Relaxed structures: In6N5As

In In6N5As, a fraction x of the In atoms was replaced by Al. Every composition used one cell of 12 atoms with 6 of these sites, and the atoms and the lattice relaxed.

Al2In4N5As (Cm), relaxed in PBEsol (VASP):
{"group": "Cm", "cell": {"a": 6.136, "b": 10.337, "c": 5.774, "beta": 91.61}, "sites": [["Al", "2a", 0.1256, 0.5, 0.023], ["Al", "2a", 0.4954, 0.5, 0.428], ["As", "2a", 0.4705, 0.5, 0.846], ["In", "4b", 0.0044, 0.3369, 0.516], ["In", "4b", 0.19, 0.1847, 0.0176], ["N", "2a", 0.1812, 0.5, 0.3494], ["N", "4b", 0.0097, 0.3487, 0.8938], ["N", "4b", 0.1596, 0.1583, 0.3894]]}

Al4In2N5As (P1), relaxed in PBEsol (VASP):
12
Lattice="2.8807 0.0754 4.9761 3.0173 -0.0344 -5.0551 0.0383 5.4668 0.0595" pbc="T T T"
N 2.847 0.47 -1.577
In 2.968 2.647 -1.638
As 5.811 0.795 -0.226
Al 5.905 3.215 -0.061
Al 3.679 5.377 0.071
N 3.948 3.496 0.164
N 3.117 0.782 1.592
N 1.125 3.268 1.615
Al 2.987 2.713 1.668
In 1.188 5.431 1.95
Al 4.049 5.41 3.076
N 3.782 3.53 3.246

Al5InN5As (Cm), relaxed in PBEsol (VASP):
{"group": "Cm", "cell": {"a": 5.652, "b": 10.133, "c": 5.319, "beta": 91.39}, "sites": [["Al", "2a", 0.4961, 0.5, 0.4165], ["Al", "4b", 0.0027, 0.3297, 0.5126], ["Al", "4b", 0.3075, 0.3034, 0.0201], ["As", "2a", 0.471, 0.5, 0.8746], ["In", "2a", 0.3963, 0, 0.011], ["N", "2a", 0.3515, 0, 0.4189], ["N", "4b", 0.0089, 0.3155, 0.8701], ["N", "4b", 0.3234, 0.3219, 0.3767]]}
